Monoclinic WVN from first principles

This crystal was built from WMoN (C2/m; itself made from Mo2N by substitution) by replacing Mo by V.

Structure relaxed by r2SCAN in our DFT code. Relaxed separately: PBEsol (our DFT code).

Computing times, on virtual CPUs of a shared AMD EPYC server
Method | k-points | One run
r2SCAN (our DFT code) | 13×13×8 | 70 s on 1 CPU
PBEsol (our DFT code) | 13×13×8 | 64 s on 1 CPU
v2-sregTM (VASP) | 13×13×8 | not given
r2SCAN+SOC (our DFT code) | 13×13×8 | 1.8 min on 2 CPUs
HSE06 (our DFT code) | 11×11×7 | 54 s on 6 CPUs
PBEsol+DMFT (w2dynamics) | 12×8×12 | not given
One run is the wall time to compute the 6-atom cell from scratch, at fixed geometry with those k-points, plus any analysis of its bands, orbitals and charges, which differs between methods. DMFT's k-points and times are for primitive cells, which can have fewer atoms, and one run covers its bands and all the iterations of its loop.

The plasma energy is the unscreened one, from the bands' slopes on the Fermi surface, which was sampled on a fine grid of its own, and not on the k-mesh. It is not the plasmon's energy, which is shifted by transitions between bands. Among metals that have been measured, Drude fits to optical data mostly come within 10% of such values for simple and noble metals. They are up to about 40% lower for transition metals and their compounds, and lower still for strongly correlated ones. The mean over directions is a root mean square. Spin-orbit coupling can matter with W: in tests on metals with 5d elements, it lowered the plasma energy by 5% typically and 17% at most. The resistivity is only the part that phonons cause in a perfect, ordered crystal, by the Boltzmann equation with harmonic phonons and no thermal expansion. In tests, half of 74 compounds measured 1.1 to 2 times r2SCAN's value, or 1.2 to 2.1 times PBEsol's, in part from their defects. A quarter measured more, carbides often several times as much, and a few about a third less than was computed. Spin-orbit coupling is left out, and can matter with W: in tests with Ta, W, Re, Ir and Pt, leaving it out put the resistivity 4 to 36% low. With a mean free path under about 3 nm a real metal's resistivity begins to saturate. That is left out, and may be why PBEsol puts titanium's and vanadium's about 25% high. Vanadium's is 60% high in r2SCAN, which makes its coupling too strong. The mean over directions is the inverse of the mean conductivity, and is near a polycrystal's value.

Method | Formation energy (eV/atom) | Volume per atom (Å³) | Resistivity from phonons at 300 K (mean over directions), in μΩ cm | Drude plasma energy (mean over directions), in eV
r2SCAN | −0.549 | 11.27 | 50.7 | 3.36
PBEsol | −0.597 | 11.12 | 39.0 | 3.65

It has no band gap in r2SCAN, and the states at the Fermi level are mainly V d and W d. It has none in HSE06 either. Dynamical mean-field theory (PBEsol+DMFT in w2dynamics; U = 5.8 eV and J = 0.64 eV on V d; a static U of 6 eV on N p) describes the paramagnet at 600 K. Such results depend on U and J, and some true Mott insulators stay metals. The paramagnet is a Fermi liquid. It has a mass enhancement of 1.2 and no large unscreened d moment.

At 0 K, r2SCAN finds no imaginary vibration in a supercell of 300 atoms.

The crystal is monoclinic (C2/m). Its primitive cell in POSCAR format:
WVN
1.0
4.9707 -1.4043 0.0854
4.9707 1.4043 0.0854
-0.7174 0 4.8307
N V W
2 2 2
Direct
0 0 0
0.5 0.5 0.5
0.3732 0.3732 0.1294
0.6268 0.6268 0.8706
0.1377 0.1377 0.365
0.8623 0.8623 0.635